Relaxed structures: Sc5Si3

In Sc5Si3, one Sc atom in 20 (15-fold site) was replaced by Mn or Zr. All runs used one cell of 32 atoms, in which the atoms and the lattice relaxed.

Mn substituting for Sc (15-fold site) in Sc5Si3 (P63/mcm), 1 in 20, spin-polarized, relaxed in PBEsol (VASP):
{"group": "Amm2", "cell": {"a": 11.455, "b": 13.439, "c": 7.824}, "sites": [["Mn", "2b", 0.5, 0, 0.26], ["Sc", "2a", 0, 0, 0.241], ["Sc", "4c", 0.2474, 0, 0.7528], ["Sc", "4d", 0, 0.1211, 0.8797], ["Sc", "4e", 0.5, 0.1227, 0.875], ["Sc", "8f", 0.1255, 0.1667, 0.4993], ["Sc", "8f", 0.2535, 0.1208, 0.1221], ["Sc", "8f", 0.3762, 0.1678, 0.4995], ["Si", "2a", 0, 0, 0.6039], ["Si", "2b", 0.5, 0, 0.6023], ["Si", "4c", 0.2524, 0, 0.3968], ["Si", "4d", 0, 0.198, 0.1984], ["Si", "4e", 0.5, 0.1867, 0.1956], ["Si", "8f", 0.2495, 0.1972, 0.8031]]}

Zr substituting for Sc (15-fold site) in Sc5Si3 (P63/mcm), 1 in 20, relaxed in PBEsol (VASP):
{"group": "Amm2", "cell": {"a": 11.462, "b": 13.583, "c": 7.829}, "sites": [["Sc", "2b", 0.5, 0, 0.2409], ["Sc", "4c", 0.2497, 0, 0.7582], ["Sc", "4d", 0, 0.1209, 0.8788], ["Sc", "4e", 0.5, 0.121, 0.8796], ["Sc", "8f", 0.1243, 0.1675, 0.5001], ["Sc", "8f", 0.2495, 0.1212, 0.1215], ["Sc", "8f", 0.3747, 0.1656, 0.4997], ["Si", "2a", 0, 0, 0.6025], ["Si", "2b", 0.5, 0, 0.6052], ["Si", "4c", 0.2447, 0, 0.3946], ["Si", "4d", 0, 0.1967, 0.1977], ["Si", "4e", 0.5, 0.1978, 0.1977], ["Si", "8f", 0.2499, 0.1976, 0.8027], ["Zr", "2a", 0, 0, 0.2426]]}

Zr substituting for Sc (15-fold site) in Sc5Si3 (P63/mcm), 1 in 20, relaxed in r2SCAN (VASP):
{"group": "Amm2", "cell": {"a": 11.63, "b": 13.695, "c": 7.896}, "sites": [["Sc", "2b", 0.5, 0, 0.241], ["Sc", "4c", 0.2496, 0, 0.7577], ["Sc", "4d", 0, 0.1212, 0.8787], ["Sc", "4e", 0.5, 0.1211, 0.8794], ["Sc", "8f", 0.1242, 0.1673, 0.4999], ["Sc", "8f", 0.2494, 0.1214, 0.1217], ["Sc", "8f", 0.3746, 0.1658, 0.4998], ["Si", "2a", 0, 0, 0.6043], ["Si", "2b", 0.5, 0, 0.6061], ["Si", "4c", 0.2449, 0, 0.3933], ["Si", "4d", 0, 0.1959, 0.1971], ["Si", "4e", 0.5, 0.1971, 0.1972], ["Si", "8f", 0.2496, 0.197, 0.8033], ["Zr", "2a", 0, 0, 0.2434]]}
